Tetragonal Ag2Cu7 from first principles

The starting structure is a calculated one from the Open Quantum Materials Database.

Method
We optimised the atoms and lattice with plane-wave r2SCAN in our DFT code, keeping the symmetry. For comparison we relaxed it with PBEsol (our DFT code) and the machine-learned potential MACE-MPA-0.

Computing times, on virtual CPUs of a shared AMD EPYC server
Method | k-points | One run
r2SCAN (our DFT code) | 10×10×10 | 1.9 min on 1 CPU
r2SCAN (VASP) | 10×10×10 | not given
PBEsol (our DFT code) | 10×10×10 | 59 s on 1 CPU
r2SCAN (our DFT code, second run) | 10×10×10 | 75 s on 1 CPU
HSE06 (our DFT code) | 10×10×10 | 3 min on 16 CPUs
MACE-MPA-0 | n/a | under 1 s on 1 CPU
One run is the wall time to compute the 9-atom cell from scratch, at fixed geometry with those k-points, plus any analysis of its bands, orbitals and charges, which differs between methods.

The density of states is a broadened average over interpolated bands, and can be 20% or more from the value at the Fermi level itself.

Structure
The crystal is tetragonal (I4/mmm). Its primitive cell in extended XYZ format, in Å:
9
Lattice="0 -2.7546 0 -2.7546 0 0 1.3773 -1.3773 -15.1561" pbc="T T T"
Cu 0 0 0
Cu -1.377 -1.377 -12.094
Cu 0 -2.755 -3.062
Cu -1.377 -1.377 -4.591
Cu 0 -2.755 -10.565
Cu -1.377 -1.377 -1.533
Cu 0 -2.755 -13.623
Ag -1.377 -1.377 -8.68
Ag 0 -2.755 -6.476

Stability
At 0 K, PBEsol finds almost no stiffness against one strain. In r2SCAN it is unstable against its elements.

Properties
Property | Method and value
Formation energy (eV/atom) | r2SCAN gives 0.054, PBEsol gives 0.050, MACE-MPA-0 gives 0.047
Volume per atom (Å³) | r2SCAN gives 12.78, PBEsol gives 12.55, MACE-MPA-0 gives 13.41
Bulk modulus (GPa) | MACE-MPA-0 gives 115
Density of states at E_F (states/eV per atom) | r2SCAN gives 0.29, PBEsol gives 0.30
Highest phonon at Γ (cm⁻¹) | PBEsol gives 252, MACE-MPA-0 gives 227

It has no band gap in r2SCAN. It has none in HSE06 either.